Relaxed structures: PbCdI4

In PbCdI4, one Cd atom in 4 was replaced by In or Au. All runs used one cell of 24 atoms, in which the atoms and the lattice relaxed.

In substituting for Cd in PbCdI4 (P3m1), 1 in 4, spin-polarized, relaxed in PBE+D3(BJ):
{"group": "P3m1", "cell": {"a": 8.787, "c": 13.963}, "sites": [["Cd", "3d", 0.5, 0, 0.5], ["I", "1a", 0, 0, 0.8563], ["I", "1b", "1/3", "2/3", 0.38], ["I", "1c", "2/3", "1/3", 0.14], ["I", "1c", "2/3", "1/3", 0.6203], ["I", "3d", 0.0001, 0.5, 0.8584], ["I", "3d", 0.1665, 0.333, 0.1424], ["I", "3d", 0.1731, 0.3461, 0.6229], ["I", "3d", 0.3455, 0.1728, 0.3775], ["In", "1a", 0, 0, 0.5004], ["Pb", "1b", "1/3", "2/3", 0.0009], ["Pb", "3d", 0.3324, 0.1662, 0.9994]]}

Au substituting for Cd in PbCdI4 (P3m1), 1 in 4, spin-polarized, relaxed in PBE+D3(BJ):
24
Lattice="8.6192 0 0 -4.3096 7.6886 0.1294 0 0.238 13.9033" pbc="T T T"
Pb -0.014 5.12 0.102
Pb 4.296 5.115 0.124
I -0.014 2.549 2.031
I 4.295 2.516 2.058
I -2.169 6.417 2.113
I 2.141 6.417 2.113
I 4.295 4.909 5.301
I 1.987 1.321 5.394
I 6.604 1.321 5.394
I -0.014 5.348 5.372
Cd 4.296 0.14 6.972
Au 8.605 0.137 6.966
Cd 2.141 3.983 7.033
Cd 6.45 3.983 7.033
I 4.295 2.616 8.7
I -2.328 6.643 8.676
I 2.3 6.643 8.676
I -0.014 3.073 8.774
I 8.605 0.221 11.928
I 2.156 4.092 11.996
I 6.435 4.092 11.996
I -0.014 7.889 12.032
Pb 2.146 1.507 13.92
Pb 6.445 1.507 13.92
